Relaxed structures: Mo2SSe2Te

In strained Mo2SSe2Te, one Te atom in 4 was replaced by Br, Sb or I. All runs used one cell of 24 atoms, in which the atoms and the lattice normal to the strained plane relaxed.

Mo2SSe2Te (P3m1), under +1.5% of biaxial strain in the (0001) plane, relaxed in PBE+D3(BJ) (VASP):
{"group": "P3m1", "cell": {"a": 3.348, "c": 12.707}, "sites": [["Mo", "1a", 0, 0, 0.768], ["Mo", "1b", "1/3", "2/3", 0.2437], ["S", "1b", "1/3", "2/3", 0.8833], ["Se", "1a", 0, 0, 0.1135], ["Se", "1a", 0, 0, 0.3734], ["Te", "1b", "1/3", "2/3", 0.6181]]}

Br substituting for Te in Mo2SSe2Te (P3m1), under +1.5% of biaxial strain in the (0001) plane, 1 in 4, relaxed in PBE+D3(BJ) (VASP):
{"group": "P3m1", "cell": {"a": 6.695, "c": 12.688}, "sites": [["Br", "1a", 0, 0, 0.6212], ["Mo", "1a", 0, 0, 0.2443], ["Mo", "1c", "2/3", "1/3", 0.7686], ["Mo", "3d", 0.1605, 0.3209, 0.7667], ["Mo", "3d", 0.5002, 0.0004, 0.2442], ["S", "1a", 0, 0, 0.8872], ["S", "3d", 0.0075, 0.5038, 0.881], ["Se", "1c", "2/3", "1/3", 0.1135], ["Se", "1c", "2/3", "1/3", 0.3743], ["Se", "3d", 0.1665, 0.333, 0.3743], ["Se", "3d", 0.1667, 0.3334, 0.1139], ["Te", "3d", 0.5008, 0.0015, 0.6168]]}

Sb substituting for Te in Mo2SSe2Te (P3m1), under +1.5% of biaxial strain in the (0001) plane, 1 in 4, relaxed in PBE+D3(BJ) (VASP):
{"group": "P3m1", "cell": {"a": 6.695, "c": 12.613}, "sites": [["Mo", "1a", 0, 0, 0.2425], ["Mo", "1c", "2/3", "1/3", 0.7704], ["Mo", "3d", 0.0001, 0.5001, 0.2423], ["Mo", "3d", 0.1664, 0.3328, 0.7716], ["S", "1a", 0, 0, 0.8835], ["S", "3d", 0.5008, 0.0016, 0.8836], ["Sb", "1a", 0, 0, 0.6131], ["Se", "1c", "2/3", "1/3", 0.1117], ["Se", "1c", "2/3", "1/3", 0.3732], ["Se", "3d", 0.1666, 0.3332, 0.1117], ["Se", "3d", 0.1666, 0.3332, 0.3735], ["Te", "3d", 0.001, 0.5005, 0.6191]]}

I substituting for Te in Mo2SSe2Te (P3m1), under +1.5% of biaxial strain in the (0001) plane, 1 in 4, relaxed in PBE+D3(BJ) (VASP) (doubtful):
{"group": "P3m1", "cell": {"a": 6.695, "c": 12.712}, "sites": [["I", "1a", 0, 0, 0.6119], ["Mo", "1a", 0, 0, 0.2442], ["Mo", "1c", "2/3", "1/3", 0.7688], ["Mo", "3d", 0.1673, 0.3346, 0.7684], ["Mo", "3d", 0.5001, 0.0002, 0.2441], ["S", "1a", 0, 0, 0.8826], ["S", "3d", 0.0032, 0.5016, 0.8839], ["Se", "1c", "2/3", "1/3", 0.1138], ["Se", "1c", "2/3", "1/3", 0.3739], ["Se", "3d", 0.1666, 0.3333, 0.1139], ["Se", "3d", 0.1668, 0.3336, 0.3739], ["Te", "3d", 0.5006, 0.0011, 0.6174]]}
